Relaxed structures: Zr4CN3

In Zr4CN3, every Zr atom was replaced by Sc, Ti, Nb or In. Each began in the structure of Zr4CN3, and the atoms and the lattice relaxed within its symmetry.

In4CN3 (Pm-3m), relaxed in PBEsol (Quantum ESPRESSO):
{"group": "Pm-3m", "cell": {"a": 4.67}, "sites": [["C", "1b", 0.5, 0.5, 0.5], ["In", "1a", 0, 0, 0], ["In", "3c", 0, 0.5, 0.5], ["N", "3d", 0, 0, 0.5]]}

Ti4CN3 (Pm-3m), held on the lattice of Zr4CN3, relaxed in PBEsol (Quantum ESPRESSO):
{"group": "Pm-3m", "cell": {"a": 4.581}, "sites": [["C", "1b", 0.5, 0.5, 0.5], ["N", "3d", 0, 0, 0.5], ["Ti", "1a", 0, 0, 0], ["Ti", "3c", 0, 0.5, 0.5]]}
